Computed properties of WTeCl4 (P-1)

WTeCl4 was built from WSCl4 (P-1) by replacing S by Te.

Structure relaxed by r2SCAN+D3(BJ) in our DFT code. Relaxed separately: the hybrid HSE06+D3(BJ) (our DFT code) and rVV10 (our DFT code).

Computing times, on virtual CPUs of a shared AMD EPYC server
Method | k-points | One run
r2SCAN+D3(BJ) (our DFT code) | 5×4×4 | 2.2 min on 1 CPU
r2SCAN+D3(BJ) (VASP) | 5×4×4 | not given
rVV10 (our DFT code) | 5×4×4 | 82 s on 1 CPU
r2SCAN+D3(BJ)-ATM (our DFT code) | 5×4×4 | 90 s on 1 CPU
rMGGAC (VASP) | 5×4×4 | not given
DD-r2SCANH (VASP) | 3×2×2 | not given
HSE06+D3(BJ) (our DFT code) | 3×3×3 | 69 s on 2 CPUs
One run is the wall time to compute the 12-atom cell from scratch, at fixed geometry with those k-points, plus any analysis of its bands, orbitals and charges, which differs between methods. One run of DD-r2SCANH (VASP) leaves out the run for its permittivity. Semilocal runs correct the energies, forces and stresses of HSE06+D3(BJ) (our DFT code) for a coarse k-mesh, and a single run's time leaves them out.

Spin-orbit coupling is left out of the properties listed below, though the crystal holds Te and W. HSE06+D3(BJ) (our DFT code): In tests on layered crystals, this functional made a layer's own lattice about 1% too small, and put the layers about 3% too close. The HSE06+D3(BJ) k-mesh is coarse, which can put its gap about 0.05 eV off.

Band gap (eV): r2SCAN+D3(BJ) gives 0.89, HSE06+D3(BJ) gives 1.41, rVV10 gives 0.66
Formation energy (eV/atom): r2SCAN+D3(BJ) gives −0.861, HSE06+D3(BJ) gives −0.699, rVV10 gives −0.841
Volume per atom (Å³): r2SCAN+D3(BJ) gives 27.71, HSE06+D3(BJ) gives 26.17, rVV10 gives 27.54
Bulk modulus (GPa): HSE06+D3(BJ) gives 13, rVV10 gives 14
Harmonic-mean hole mass (m_e): r2SCAN+D3(BJ) gives 1.57, HSE06+D3(BJ) gives 1.28
Shear modulus (GPa): HSE06+D3(BJ) gives 7, rVV10 gives 6

In r2SCAN+D3(BJ) the gap is indirect; the valence edge is mainly Cl p, W d and Te p; the conduction edge is mainly W d.

At 0 K, r2SCAN+D3(BJ) finds no imaginary vibration at the zone centre.

{"space_group": "P-1 (No. 2)", "abc_angstrom": [6.072, 7.125, 8.423], "angles": [98.61, 110.04, 97.04], "sites": [["Te", "2i", 0.5287, 0.464, 0.1887], ["Cl", "2i", 0.1034, 0.7805, 0.0496], ["Cl", "2i", 0.2965, 0.1454, 0.4256], ["Cl", "2i", 0.1521, 0.6531, 0.4092], ["Cl", "2i", 0.3403, 0.0206, 0.7834], ["W", "2i", 0.4186, 0.765, 0.2907]]}